Relaxed structures: Nb3Al

In Nb3Al, one Al atom in 16 was replaced by Mg, Cr or Pd. All runs used one cell of 64 atoms, in which the atoms and the lattice relaxed.

Nb3Al (Pm-3n), relaxed in vdW-DF3-opt1 (Quantum ESPRESSO):
{"group": "Pm-3n", "cell": {"a": 5.152}, "sites": [["Al", "2a", 0, 0, 0], ["Nb", "6d", 0, 0.25, 0.5]]}

Nb3Al (Pm-3n), relaxed in r2SCAN+rVV10 (our DFT code):
{"group": "Pm-3n", "cell": {"a": 5.172}, "sites": [["Al", "2a", 0, 0, 0], ["Nb", "6d", 0, 0.25, 0.5]]}

Mg substituting for Al in Nb3Al (Pm-3n), 1 in 16, relaxed in r2SCAN (our DFT code):
{"group": "Pm-3", "cell": {"a": 10.38}, "sites": [["Al", "1b", 0.5, 0.5, 0.5], ["Al", "3c", 0, 0.5, 0.5], ["Al", "3d", 0, 0, 0.5], ["Al", "8i", 0.2501, 0.2501, 0.2501], ["Mg", "1a", 0, 0, 0], ["Nb", "12j", 0, 0.2504, 0.3737], ["Nb", "12j", 0, 0.2567, 0.1275], ["Nb", "12k", 0.1234, 0.5, 0.2511], ["Nb", "12k", 0.2509, 0.3782, 0.5]]}

Mg substituting for Al in Nb3Al (Pm-3n), 1 in 16, relaxed in PBEsol (our DFT code):
{"group": "Pm-3", "cell": {"a": 10.298}, "sites": [["Al", "1b", 0.5, 0.5, 0.5], ["Al", "3c", 0, 0.5, 0.5], ["Al", "3d", 0, 0, 0.5], ["Al", "8i", 0.2502, 0.2502, 0.2502], ["Mg", "1a", 0, 0, 0], ["Nb", "12j", 0, 0.25, 0.3737], ["Nb", "12j", 0, 0.2559, 0.1275], ["Nb", "12k", 0.1243, 0.5, 0.2507], ["Nb", "12k", 0.2505, 0.3769, 0.5]]}

Mg substituting for Al in Nb3Al (Pm-3n), 1 in 16, relaxed in vdW-DF3-opt1 (Quantum ESPRESSO):
{"group": "Pm-3", "cell": {"a": 10.316}, "sites": [["Al", "1b", 0.5, 0.5, 0.5], ["Al", "3c", 0, 0.5, 0.5], ["Al", "3d", 0, 0, 0.5], ["Al", "8i", 0.2502, 0.2502, 0.2502], ["Mg", "1a", 0, 0, 0], ["Nb", "12j", 0, 0.2499, 0.374], ["Nb", "12j", 0, 0.256, 0.1272], ["Nb", "12k", 0.124, 0.5, 0.2507], ["Nb", "12k", 0.2504, 0.3773, 0.5]]}

Mg substituting for Al in Nb3Al (Pm-3n), 1 in 16, relaxed in r2SCAN+rVV10 (our DFT code):
{"group": "Pm-3", "cell": {"a": 10.356}, "sites": [["Al", "1b", 0.5, 0.5, 0.5], ["Al", "3c", 0, 0.5, 0.5], ["Al", "3d", 0, 0, 0.5], ["Al", "8i", 0.2502, 0.2502, 0.2502], ["Mg", "1a", 0, 0, 0], ["Nb", "12j", 0, 0.2503, 0.3739], ["Nb", "12j", 0, 0.2563, 0.1274], ["Nb", "12k", 0.1237, 0.5, 0.2509], ["Nb", "12k", 0.2506, 0.3778, 0.5]]}

Mg substituting for Al in Nb3Al (Pm-3n), 1 in 16, relaxed in HSE06 (our DFT code):
{"group": "Pm-3", "cell": {"a": 10.343}, "sites": [["Al", "1b", 0.5, 0.5, 0.5], ["Al", "3c", 0, 0.5, 0.5], ["Al", "3d", 0, 0, 0.5], ["Al", "8i", 0.25, 0.25, 0.25], ["Mg", "1a", 0, 0, 0], ["Nb", "12j", 0, 0.2515, 0.3729], ["Nb", "12j", 0, 0.2586, 0.1285], ["Nb", "12k", 0.1221, 0.5, 0.2518], ["Nb", "12k", 0.2519, 0.3811, 0.5]]}

Cr substituting for Al in Nb3Al (Pm-3n), 1 in 16, relaxed in r2SCAN (our DFT code):
{"group": "Pm-3", "cell": {"a": 10.356}, "sites": [["Al", "1b", 0.5, 0.5, 0.5], ["Al", "3c", 0, 0.5, 0.5], ["Al", "3d", 0, 0, 0.5], ["Al", "8i", 0.2502, 0.2502, 0.2502], ["Cr", "1a", 0, 0, 0], ["Nb", "12j", 0, 0.2472, 0.1221], ["Nb", "12j", 0, 0.2493, 0.3745], ["Nb", "12k", 0.1247, 0.5, 0.249], ["Nb", "12k", 0.2499, 0.374, 0.5]]}

Cr substituting for Al in Nb3Al (Pm-3n), 1 in 16, relaxed in PBEsol (our DFT code):
{"group": "Pm-3", "cell": {"a": 10.275}, "sites": [["Al", "1b", 0.5, 0.5, 0.5], ["Al", "3c", 0, 0.5, 0.5], ["Al", "3d", 0, 0, 0.5], ["Al", "8i", 0.2503, 0.2503, 0.2503], ["Cr", "1a", 0, 0, 0], ["Nb", "12j", 0, 0.2471, 0.1224], ["Nb", "12j", 0, 0.2494, 0.3745], ["Nb", "12k", 0.1247, 0.5, 0.2492], ["Nb", "12k", 0.2499, 0.3744, 0.5]]}

Cr substituting for Al in Nb3Al (Pm-3n), 1 in 16, relaxed in vdW-DF3-opt1 (Quantum ESPRESSO):
{"group": "Pm-3", "cell": {"a": 10.293}, "sites": [["Al", "1b", 0.5, 0.5, 0.5], ["Al", "3c", 0, 0.5, 0.5], ["Al", "3d", 0, 0, 0.5], ["Al", "8i", 0.2503, 0.2503, 0.2503], ["Cr", "1a", 0, 0, 0], ["Nb", "12j", 0, 0.2472, 0.1224], ["Nb", "12j", 0, 0.2492, 0.3744], ["Nb", "12k", 0.1249, 0.5, 0.2491], ["Nb", "12k", 0.2499, 0.3742, 0.5]]}

Cr substituting for Al in Nb3Al (Pm-3n), 1 in 16, relaxed in r2SCAN+rVV10 (our DFT code):
{"group": "Pm-3", "cell": {"a": 10.332}, "sites": [["Al", "1b", 0.5, 0.5, 0.5], ["Al", "3c", 0, 0.5, 0.5], ["Al", "3d", 0, 0, 0.5], ["Al", "8i", 0.2502, 0.2502, 0.2502], ["Cr", "1a", 0, 0, 0], ["Nb", "12j", 0, 0.2473, 0.1222], ["Nb", "12j", 0, 0.2493, 0.3745], ["Nb", "12k", 0.1247, 0.5, 0.2491], ["Nb", "12k", 0.2499, 0.374, 0.5]]}

Pd substituting for Al in Nb3Al (Pm-3n), 1 in 16, relaxed in r2SCAN (our DFT code):
{"group": "Pm-3", "cell": {"a": 10.365}, "sites": [["Al", "1b", 0.5, 0.5, 0.5], ["Al", "3c", 0, 0.5, 0.5], ["Al", "3d", 0, 0, 0.5], ["Al", "8i", 0.2505, 0.2505, 0.2505], ["Nb", "12j", 0, 0.248, 0.3726], ["Nb", "12j", 0, 0.252, 0.1236], ["Nb", "12k", 0.1259, 0.5, 0.2493], ["Nb", "12k", 0.2492, 0.3733, 0.5], ["Pd", "1a", 0, 0, 0]]}

Pd substituting for Al in Nb3Al (Pm-3n), 1 in 16, relaxed in PBEsol (our DFT code):
{"group": "Pm-3", "cell": {"a": 10.283}, "sites": [["Al", "1b", 0.5, 0.5, 0.5], ["Al", "3c", 0, 0.5, 0.5], ["Al", "3d", 0, 0, 0.5], ["Al", "8i", 0.2506, 0.2506, 0.2506], ["Nb", "12j", 0, 0.2482, 0.3731], ["Nb", "12j", 0, 0.2516, 0.124], ["Nb", "12k", 0.1252, 0.5, 0.2492], ["Nb", "12k", 0.2498, 0.3744, 0.5], ["Pd", "1a", 0, 0, 0]]}

Pd substituting for Al in Nb3Al (Pm-3n), 1 in 16, relaxed in vdW-DF3-opt1 (Quantum ESPRESSO):
{"group": "Pm-3", "cell": {"a": 10.302}, "sites": [["Al", "1b", 0.5, 0.5, 0.5], ["Al", "3c", 0, 0.5, 0.5], ["Al", "3d", 0, 0, 0.5], ["Al", "8i", 0.2506, 0.2506, 0.2506], ["Nb", "12j", 0, 0.2481, 0.373], ["Nb", "12j", 0, 0.2518, 0.1241], ["Nb", "12k", 0.1255, 0.5, 0.2493], ["Nb", "12k", 0.2496, 0.374, 0.5], ["Pd", "1a", 0, 0, 0]]}

Pd substituting for Al in Nb3Al (Pm-3n), 1 in 16, relaxed in r2SCAN+rVV10 (our DFT code):
{"group": "Pm-3", "cell": {"a": 10.34}, "sites": [["Al", "1b", 0.5, 0.5, 0.5], ["Al", "3c", 0, 0.5, 0.5], ["Al", "3d", 0, 0, 0.5], ["Al", "8i", 0.2505, 0.2505, 0.2505], ["Nb", "12j", 0, 0.248, 0.3727], ["Nb", "12j", 0, 0.2519, 0.1236], ["Nb", "12k", 0.1257, 0.5, 0.2492], ["Nb", "12k", 0.2494, 0.3734, 0.5], ["Pd", "1a", 0, 0, 0]]}
